Relaxed structures: InGa2Al2P5

The Al and In atoms of InGa2Al2P5 were arranged in different patterns on the sites that they share. All patterns used one cell of 20 atoms with 6 of these sites, and the atoms and the lattice relaxed.

InGa2Al2P5 (I-4m2), relaxed in HSE06 (VASP):
{"group": "I-4m2", "cell": {"a": 3.922, "c": 27.836}, "sites": [["Al", "4e", 0, 0, 0.2984], ["Ga", "4e", 0, 0, 0.1046], ["In", "2b", 0, 0, 0.5], ["P", "2d", 0, 0.5, 0.75], ["P", "4f", 0, 0.5, 0.1533], ["P", "4f", 0, 0.5, 0.5566]]}

InGa2Al2P5 (started in I-4m2), relaxed in r2SCAN (VASP):
{"group": "F222", "cell": {"a": 5.536, "b": 5.538, "c": 27.804}, "sites": [["Al", "8g", 0, 0, 0.2985], ["Ga", "8g", 0, 0, 0.1046], ["In", "4b", 0, 0, 0.5], ["P", "4d", 0.25, 0.25, 0.75], ["P", "8h", 0.25, 0.25, 0.1532], ["P", "8h", 0.25, 0.25, 0.5568]]}

InGa2Al2P5 (C222), relaxed in PBEsol (VASP) (doubtful: it relaxed to a cell whose proportions differ from the given one's by over 8%):
{"group": "C222", "cell": {"a": 5.534, "b": 27.71, "c": 5.532}, "sites": [["Al", "2b", 0, 0.5, 0], ["Al", "2d", 0, 0, 0.5], ["Al", "4h", 0, 0.1975, 0.5], ["Ga", "4g", 0, 0.0966, 0], ["Ga", "4h", 0, 0.4024, 0.5], ["In", "4g", 0, 0.302, 0], ["P", "4k", 0.25, 0.25, 0.2759], ["P", "8l", 0.2368, 0.1452, 0.741], ["P", "8l", 0.2482, 0.4515, 0.2495]]}

InGa2Al2P5 (C222), relaxed in r2SCAN (VASP):
{"group": "C222", "cell": {"a": 5.545, "b": 27.751, "c": 5.545}, "sites": [["Al", "2b", 0, 0.5, 0], ["Al", "2d", 0, 0, 0.5], ["Al", "4h", 0, 0.1976, 0.5], ["Ga", "4g", 0, 0.0965, 0], ["Ga", "4h", 0, 0.4024, 0.5], ["In", "4g", 0, 0.302, 0], ["P", "4k", 0.25, 0.25, 0.2768], ["P", "8l", 0.2361, 0.1453, 0.7406], ["P", "8l", 0.248, 0.4517, 0.2494]]}

InGa2Al2P5 (Imm2), relaxed in HSE06 (VASP):
{"group": "Imm2", "cell": {"a": 3.927, "b": 3.93, "c": 27.859}, "sites": [["Al", "2b", 0, 0.5, 0.3044], ["Al", "2b", 0, 0.5, 0.4984], ["Ga", "2b", 0, 0.5, 0.0955], ["Ga", "2b", 0, 0.5, 0.9015], ["In", "2b", 0, 0.5, 0.7001], ["P", "2a", 0, 0, 0.0468], ["P", "2a", 0, 0, 0.2567], ["P", "2a", 0, 0, 0.4502], ["P", "2a", 0, 0, 0.6436], ["P", "2a", 0, 0, 0.8528]]}

InGa2Al2P5 (Imm2), relaxed in PBEsol (VASP) (doubtful: it relaxed to a cell whose proportions differ from the given one's by over 8%):
{"group": "Imm2", "cell": {"a": 3.911, "b": 3.915, "c": 27.748}, "sites": [["Al", "2a", 0, 0, 0.5015], ["Al", "2a", 0, 0, 0.6955], ["Ga", "2a", 0, 0, 0.0985], ["Ga", "2a", 0, 0, 0.9046], ["In", "2a", 0, 0, 0.3001], ["P", "2b", 0, 0.5, 0.1469], ["P", "2b", 0, 0.5, 0.3567], ["P", "2b", 0, 0.5, 0.5499], ["P", "2b", 0, 0.5, 0.7433], ["P", "2b", 0, 0.5, 0.953]]}

InGa2Al2P5 (Imm2), relaxed in r2SCAN (VASP):
{"group": "Imm2", "cell": {"a": 3.917, "b": 3.92, "c": 27.806}, "sites": [["Al", "2a", 0, 0, 0.5016], ["Al", "2a", 0, 0, 0.6954], ["Ga", "2a", 0, 0, 0.0984], ["Ga", "2a", 0, 0, 0.9047], ["In", "2a", 0, 0, 0.3], ["P", "2b", 0, 0.5, 0.147], ["P", "2b", 0, 0.5, 0.3568], ["P", "2b", 0, 0.5, 0.5498], ["P", "2b", 0, 0.5, 0.743], ["P", "2b", 0, 0.5, 0.9533]]}
